Computed properties of Al8P3NAs4 (R3m)

This crystal was built from In2PAs (R3m; itself made from InP by substitution) by replacing 25% of the P by N in an ordered pattern, then replacing In by Al.

Method
We optimised the atoms and lattice with plane-wave PBEsol, keeping the symmetry. We then ran the hybrid HSEsol on the result. For comparison we relaxed it with the machine-learned potential MACE-MPA-0.

Computing times, on virtual CPUs of a shared Intel Xeon (Granite Rapids) server
Method | k-points | One run
PBEsol | 4×4×4 | 1.8 min on 1 CPU
HSEsol | 2×2×2 | 2.3 min on 1 CPU
MACE-MPA-0 | n/a | under 1 s on 1 CPU
One run is the wall time to compute the 16-atom cell from scratch, at fixed geometry with those k-points, plus any analysis of its bands, orbitals and charges, which differs between methods.

The formation energy's elemental references include orthorhombic P.

Properties
Band gap (eV): PBEsol gives 0.00, HSEsol gives 0.34
Formation energy (eV/atom): PBEsol gives −0.477, MACE-MPA-0 gives −0.536
Volume per atom (Å³): PBEsol gives 19.99, MACE-MPA-0 gives 20.33
Bulk modulus (GPa): PBEsol gives 83, MACE-MPA-0 gives 87
Highest TO phonon at Γ (cm⁻¹): PBEsol gives 467, MACE-MPA-0 gives 450

It has no band gap in PBEsol.

Stability
At 0 K, PBEsol finds no imaginary vibration at the zone centre.

Structure
data_Al8P3NAs4
_symmetry_space_group_name_H-M 'R3m'
_symmetry_Int_Tables_number 160
_cell_length_a 7.669
_cell_length_b 7.669
_cell_length_c 18.839
_cell_angle_alpha 90
_cell_angle_beta 90
_cell_angle_gamma 120
loop_
_atom_site_label
_atom_site_fract_x
_atom_site_fract_y
_atom_site_fract_z
N1 0 0 0.8753
P1 0.1649 0.3299 0.2071
As1 0 0 0.3758
As2 0.3282 0.1641 0.043
Al1 0 0 0.9828
Al2 0.1681 0.3362 0.3304
Al3 0 0 0.5038
Al4 0.372 0.186 0.1737